Crystal record: CoVP2O8 (P21/m)

The starting structure is Materials Project mp-776006.

VASP relaxed the atoms and the lattice in PBE+U, with PBE PAW potentials (O, P, V_pv, Co), a 520 eV cutoff, Gaussian smearing of 0.05 eV, U = 3.25 eV on V d, U = 3.32 eV on Co d and 5×4×2 k-points along the computed cell's own vectors. r2SCAN was run once at that geometry, with no U, from the same starting spins. The spins are collinear and spin–orbit coupling is left out, so no moment has an orbital part. An atom's moment is the part within a sphere round it, so the atoms' moments needn't add up to the cell's. In a test, such moments on V to Ni lay typically 0.2 to 0.4 μB from measured ordered moments. In a test, a search of spin orders like the one below ended with antiparallel spins for three in four known antiferromagnets, and with parallel ones for seven in eight ferromagnets.

Computing times, on virtual CPUs of a shared Intel Xeon server
Method | k-points | Work | Runs | Total CPU time
PBE+U (VASP) | 5×4×2 | 1 cell of 24 atoms, relaxed | 12 | 9.9 h
r2SCAN (VASP) | 5×4×2 | 1 cell of 24 atoms, fixed geometry | 1 | 67 min
A total includes any relaxation, mostly from another method's geometry, and further runs for band edges, spin states, other properties or references, whose cells and meshes can differ.

The PBE+U formation energy is against the pure elements, each relaxed by the same method but with no U on V or Co. It includes the fitted corrections of Wang et al. (2021) that the Materials Project uses: −0.687 eV for each O, −1.700 eV for each V and −1.638 eV for each Co. In a test on known compounds, such values lay typically 0.05 eV per atom from measured enthalpies, and over 0.18 in one case of ten. It doesn't show whether the crystal is stable against other compounds.

The crystal is monoclinic, P21/m (No. 11), with a = 4.895 Å, b = 5.944 Å, c = 9.901 Å, β = 90.6°. These and the sites are of the conventional cell, and the computed one has 24 atoms.

Element | Site | Position | Spin moment in PBE+U (μB) | Spin moment in r2SCAN (μB)
O | 2e | 0.3456, 1/4, 0.5609 | 0.05 | 0.06
O | 2e | 0.7250, 1/4, 0.3934 | 0.04 | 0.06
O | 4f | 0.2736, 0.0429, 0.3376 | 0.02 | 0.03
O | 4f | 0.2597, 0.0510, 0.8260 | 0.03 | 0.04
O | 2e | 0.2034, 3/4, 0.1411 | 0.03 | 0.04
O | 2e | 0.1359, 1/4, 0.0500 | 0.03 | 0.04
P | 2e | 0.4190, 1/4, 0.4047 | 0.00 | 0.00
P | 2e | 0.1045, 1/4, 0.8995 | 0.00 | 0.00
V | 2e | 0.5239, 1/4, 0.7251 | −1.04 | −1.08
Co | 2e | 0.9581, 1/4, 0.2323 | 2.76 | 2.76

Net spin moment of the 24-atom cell: PBE+U gives 4.00 μB, r2SCAN gives 4.00 μB
Formation energy: PBE+U gives −2.422 eV/atom
Volume: PBE+U gives 12.00 Å³ per atom

In PBE+U the state given has antiparallel spins that don't cancel, and a gap at the computed k-points. Its spins started with sizes of 3 μB on V and 4 μB on Co. The crystal was first relaxed from a start with parallel spins, and two other patterns of signs were then tried at that geometry. The lower lay 5 meV per atom of Co or V below the first state, so it was relaxed in its turn and is the one given. The first had parallel spins, with a net moment of 8.00 μB for this cell. So small a difference leaves the true order open. The same was done from low starting moments on Co, which ended 67 meV per atom higher, with up to 1.0 μB on Co. The relaxation kept the symmetry of the atoms and their starting spins. Any distortions of under 0.02 Å were then averaged out.